Computed properties of GdMnRuSn2 (I-4m2)

This crystal was modelled from YMnRuGe2 (I-4m2) by replacing Y by Gd, then replacing Ge by Sn.

Method
PBEsol: plane-wave DFT (VASP), gave the structure
PET-OMat-S: machine-learned potential, relaxed for itself

Computing times, on virtual CPUs of a shared Intel Xeon server
Method | k-points | One run
PBEsol (VASP) | 10×10×10 | not given
PET-OMat-S | n/a | under 1 s on 1 CPU
PBEsol+DMFT (w2dynamics) | 10×10×10 | 19 min on 8 CPUs
One run is the wall time to compute the 5-atom cell from scratch, at fixed geometry with those k-points, plus any analysis of its bands, orbitals and charges, which differs between methods. DMFT's k-points and times are for primitive cells, which can have fewer atoms, and one run covers its bands and all the iterations of its loop.

A machine-learned potential finds that this structure, once disturbed, distorts and gains at least 10 meV per atom. The formation energy's elemental references include antiferromagnetic fcc Mn. PBEsol: Without U the 4f levels lie too near the Fermi level. The density of states is a broadened average over interpolated bands, and can be 20% or more from the value at the Fermi level itself. Bulk GdMnRuSn2 was computed with one antiparallel order, which can lower its symmetry. At its relaxed geometry under PBEsol, the parallel order ends about 30 meV per magnetic atom higher, and no other order was tried.

Properties
Property | PBEsol | PET-OMat-S
Formation energy (eV/atom) | −0.257 | −0.240
Spin moment per atom (μB) | 0.81 | n/a
Volume per atom (Å³) | 20.54 | 21.43
Density of states at E_F (states/eV per atom) | 0.51 | n/a

It has no band gap in PBEsol, and the states at the Fermi level are mainly Ru d, Gd f and Mn d. Dynamical mean-field theory (PBEsol+DMFT in w2dynamics; U = 6 eV and J = 0.76 eV on Mn d; U = 4.7 eV and J = 0.62 eV on Ru d; no 4f states) describes the paramagnet at 600 K. Such results depend on U and J. The paramagnet is a bad metal, in which d electrons of Mn scatter too strongly to form quasiparticles, so it has no mass enhancement. It has unscreened d moments of up to 3.3 μB.

Stability
At 0 K, PET-OMat-S finds it unstable against strain.

Structure
The crystal is tetragonal (I-4m2). Its primitive cell in extended XYZ format, in Å:
5
Lattice="0 -4.1828 0 -4.1828 0 0 2.0914 -2.0914 -5.8699" pbc="T T T"
Mn 0 -2.091 -2.935
Sn -2.091 -2.091 -1.402
Sn 0 -4.183 -4.468
Gd 0 0 0
Ru -2.091 -4.183 -2.935